Magnetic moments of DyNiIn3 (Pm-3m)

The starting structure is that of HoRuGa3 (Pm-3m), with Ho replaced by Dy, Ru replaced by Ni, and Ga replaced by In.

VASP relaxed the atoms and the lattice in PBE, with PBE PAW potentials (Ni_pv, In_d, Dy_3), a 520 eV cutoff, Gaussian smearing of 0.1 eV and 4×4×4 k-points along the computed cell's own vectors. The spins are collinear and spin–orbit coupling is left out, so no moment has an orbital part. An atom's moment is the part within a sphere round it, so the atoms' moments needn't add up to the cell's.

Computing times, on virtual CPUs of a shared Intel Xeon server
Method | k-points | Work | Runs | Total CPU time
PBE (VASP) | 4×4×4 | 1 cell of 15 atoms, relaxed | 3 | 63 min
A total includes any relaxation, mostly from another method's geometry, and further runs for band edges, spin states, other properties or references, whose cells and meshes can differ.

The 4f electrons of Dy are frozen in the core, as in Dy³⁺, so no computed moment includes theirs. By Hund's rules the free ion has 10 μB, from spin and orbit together, and a crystal's field can lower that. The PBE formation energy is against the pure elements, each relaxed by the same method, and has no fitted corrections. In a test on known compounds, such values lay typically 0.05 eV per atom from measured enthalpies, and over 0.18 in one case of ten. It doesn't show whether the crystal is stable against other compounds.

Property | Method and value
Net spin moment of the 15-atom cell, without the 4f electrons of Dy | PBE gives 0.00 μB
Formation energy | PBE gives −0.303 eV/atom
Volume | PBE gives 21.34 Å³ per atom

In PBE the state given has no atom with a moment of 0.1 μB or more, and no gap or one of under 0.1 eV. Its spins started with sizes of 1.5 μB on Ni. The crystal was first relaxed from a start with parallel spins, and one other pattern of signs was then tried at that geometry. That ended with much the same moments as the first. An order that wasn't tried may lie lower. The relaxation kept the symmetry of the atoms and their starting spins. Any distortions of under 0.02 Å were then averaged out.

The crystal is cubic (Pm-3m). Its 15-atom cell in JSON:
{"lattice_angstrom": [[6.8402, 0.0, 0.0], [0.0, 6.8402, 0.0], [0.0, 0.0, 6.8402]], "species": ["Ni", "Ni", "Ni", "In", "In", "In", "In", "In", "In", "In", "In", "In", "Dy", "Dy", "Dy"], "fractional": [[0.0, 0.0, 0.5], [0.0, 0.5, 0.0], [0.5, 0.0, 0.0], [0.5, 0.5, 0.5], [0.2176, 0.2176, 0.7824], [0.2176, 0.7824, 0.2176], [0.7824, 0.2176, 0.2176], [0.7824, 0.7824, 0.7824], [0.7824, 0.7824, 0.2176], [0.7824, 0.2176, 0.7824], [0.2176, 0.7824, 0.7824], [0.2176, 0.2176, 0.2176], [0.5, 0.5, 0.0], [0.5, 0.0, 0.5], [0.0, 0.5, 0.5]]}

Spin moments in μB, without the 4f electrons of Dy, in the same order of atoms:
PBE: 0.00 0.00 0.00 0.00 0.00 0.00 0.00 0.00 0.00 0.00 0.00 0.00 0.00 0.00 0.00